TiV2CN2 (I4mm)

This crystal was built from TiNb2CN2 (I4mm; itself made from NbN by substitution) by replacing Nb by V.

The geometry is from r2SCAN (our DFT code, 500 eV cutoff) under symmetry constraints. Values from PBEsol (our DFT code) follow a separate relaxation.

Computing times, on virtual CPUs of a shared AMD EPYC server
Method | k-points | One run
r2SCAN (our DFT code) | 11×11×11 | 41 s on 1 CPU
PBEsol (our DFT code) | 11×11×11 | 32 s on 1 CPU
r2SCAN+SOC (our DFT code) | 11×11×11 | 2 min on 2 CPUs
TM (VASP) | 11×11×11 | not given
HSE06 (our DFT code) | 9×9×9 | 54 s on 4 CPUs
HSE03 (our DFT code) | 9×9×9 | 54 s on 4 CPUs
One run is the wall time to compute the 6-atom cell from scratch, at fixed geometry with those k-points, plus any analysis of its bands, orbitals and charges, which differs between methods.

The formation energy's elemental references include diamond-cubic C. The plasma energy is the unscreened one, from the bands' slopes on the Fermi surface, which was sampled on a fine grid of its own, and not on the k-mesh. It is not the plasmon's energy, which is shifted by transitions between bands. Among metals that have been measured, Drude fits to optical data mostly come within 10% of such values for simple and noble metals. They are up to about 40% lower for transition metals and their compounds, and lower still for strongly correlated ones. The mean over directions is a root mean square, and can be far from the value in any one direction: here the values in the basal plane and along c differ by a factor of up to 3.9. The product ρλ of resistivity and mean free path follows from the Fermi surface alone, which was sampled on a fine grid of its own, and not on the k-mesh. It assumes one mean free path λ for all electrons, and gives neither ρ nor λ by itself. The smaller it is, the less resistivity a thin film's or wire's surfaces add. As a guide to real films it is rough: among metals that have been measured, fits to resistivity against thickness match it for some, and are larger for most, at times tenfold. The mean over directions is a harmonic one, and can be far from the value in any one direction: here the values in the basal plane and along c differ by a factor of up to 9.5.

data_TiV2CN2
_symmetry_space_group_name_H-M 'I4mm'
_symmetry_Int_Tables_number 107
_cell_length_a 2.93
_cell_length_b 2.93
_cell_length_c 12.656
_cell_angle_alpha 90
_cell_angle_beta 90
_cell_angle_gamma 90
loop_
_atom_site_label
_atom_site_fract_x
_atom_site_fract_y
_atom_site_fract_z
C1 0 0 0.3329
N1 0 0 0.0012
N2 0 0 0.6659
Ti1 0 0 0.496
V1 0 0 0.1767
V2 0 0 0.8273

At 0 K, PBEsol finds an imaginary vibration in a supercell of 384 atoms, which may only come from too few k-points.

Property | r2SCAN | PBEsol
Formation energy (eV/atom) | −1.236 | −1.204
Volume per atom (Å³) | 9.05 | 8.86
Drude plasma energy (mean over directions), in eV | 5.81 | 5.81
Resistivity times mean free path, ρλ (mean over directions), in 10⁻¹⁶ Ω m² | 7.11 | 7.00

It has no band gap in r2SCAN, and the states at the Fermi level are mainly V d. It has none in HSE06 or HSE03 either.